Sn2PbMg2Se2Te3 (Immm)

Sn2PbMg2Se2Te3 was built from Pb3Hg2Se2Te3 (Immm; itself made from PbTe by substitution) by replacing Hg by Mg, then replacing 66.7% of the Pb by Sn in an ordered pattern.

Method
HSE06: hybrid DFT (VASP), gave the structure
r2SCAN: meta-GGA DFT (VASP), relaxed for itself
PET-MAD-S 1.6: machine-learned potential, relaxed for itself
TASK: meta-GGA DFT (VASP), at the HSE06 geometry

Computing times, on virtual CPUs of a shared AMD EPYC server
Method | k-points | One run
HSE06 (VASP) | 3×3×3 | 5.8 min on 16 CPUs
r2SCAN (VASP) | 6×6×6 | 4.7 min on 4 CPUs
TASK (VASP) | 6×6×6 | 7 min on 2 CPUs
B1WC (VASP) | 3×3×3 | 3 min on 16 CPUs
PET-MAD-S 1.6 | n/a | under 1 s on 1 CPU
One run is the wall time to compute the 10-atom cell from scratch, at fixed geometry with those k-points, plus any analysis of its bands, orbitals and charges, which differs between methods. Semilocal runs correct the energies, forces and stresses of HSE06 (VASP) for a coarse k-mesh, and a single run's time leaves them out.

A machine-learned potential finds that this structure, once disturbed, distorts and gains at least 13 meV per atom. Spin-orbit coupling is left out of the properties listed below, though the crystal holds Pb and Te. TASK is a meta-GGA for band gaps, whose exchange depends strongly on the kinetic energy density, with LDA correlation. The HSE06 k-mesh is coarse, which can put its gap about 0.1 eV off.

Structure
The crystal is orthorhombic, Immm (No. 71), with a = 4.210 Å, b = 6.244 Å, c = 21.544 Å. Its sites are Se 4i (0, 0, 0.2906); Te 4i (0, 0, 0.1145), 2c (0, 0, 1/2); Mg 4j (1/2, 0, 0.2117); Sn 4j (0, 1/2, 0.1090); Pb 2b (1/2, 0, 0). Mg has 4 Se at 2.71 to 3.12 and 2 Te at 2.97 Å; Sn has 2 Se at 3.02 and 4 Te at 3.12 to 3.15 Å.

Stability
At 0 K, PET-MAD-S 1.6 finds it unstable, with imaginary vibration at the zone centre (down to 128i cm⁻¹).

Properties
Property | HSE06 | r2SCAN | PET-MAD-S 1.6 | TASK
Band gap (eV) | 0.74 | 0.60 | n/a | 0.95
Formation energy (eV/atom) | −0.646 | −0.667 | −0.684 | n/a
Volume per atom (Å³) | 28.32 | 28.55 | 28.55 | n/a
Harmonic-mean hole mass (m_e) | n/a | 0.14 | n/a | n/a

In HSE06 the gap is nearly direct.